Relaxed structures: CuInO2

Biaxial strain was applied to CuInO2 in the (11-20) plane. Positive strain is tensile. The atoms and the rest of the lattice relaxed, so that the only stress is the imposed one.

CuInO2 (P63/mmc), relaxed in PBE (VASP):
{"group": "P6_3/mmc", "cell": {"a": 3.36, "c": 11.679}, "sites": [["Cu", "2c", "1/3", "2/3", 0.25], ["In", "2a", 0, 0, 0], ["O", "4f", "1/3", "2/3", 0.0914]]}

CuInO2 (P63/mmc), -1.6% biaxial strain in the (11-20) plane, relaxed in PBE (VASP):
{"group": "Cmcm", "cell": {"a": 3.417, "b": 5.727, "c": 11.492}, "sites": [["Cu", "4c", 0, 0.3337, 0.75], ["In", "4a", 0, 0, 0], ["O", "8f", 0, 0.335, 0.5906]]}

CuInO2 (P63/mmc), -0.8% biaxial strain in the (11-20) plane, relaxed in PBE (VASP):
{"group": "Cmcm", "cell": {"a": 3.388, "b": 5.774, "c": 11.585}, "sites": [["Cu", "4c", 0, 0.3335, 0.75], ["In", "4a", 0, 0, 0], ["O", "8f", 0, 0.3341, 0.591]]}

CuInO2 (P63/mmc), +0.8% biaxial strain in the (11-20) plane, relaxed in PBE (VASP):
{"group": "Cmcm", "cell": {"a": 3.335, "b": 5.867, "c": 11.772}, "sites": [["Cu", "4c", 0, 0.3333, 0.25], ["In", "4a", 0, 0, 0], ["O", "8f", 0, 0.3327, 0.0918]]}

CuInO2 (P63/mmc), +1.6% biaxial strain in the (11-20) plane, relaxed in PBE (VASP):
{"group": "Cmcm", "cell": {"a": 3.311, "b": 5.914, "c": 11.866}, "sites": [["Cu", "4c", 0, 0.3334, 0.25], ["In", "4a", 0, 0, 0], ["O", "8f", 0, 0.3323, 0.0922]]}

CuInO2 (P63/mmc), +1.6% biaxial strain in the (11-20) plane, other dimensions held, relaxed in PBE (VASP):
{"group": "Cmcm", "cell": {"a": 3.36, "b": 5.914, "c": 11.866}, "sites": [["Cu", "4c", 0, 0.3336, 0.25], ["In", "4a", 0, 0, 0], ["O", "8f", 0, 0.333, 0.0918]]}
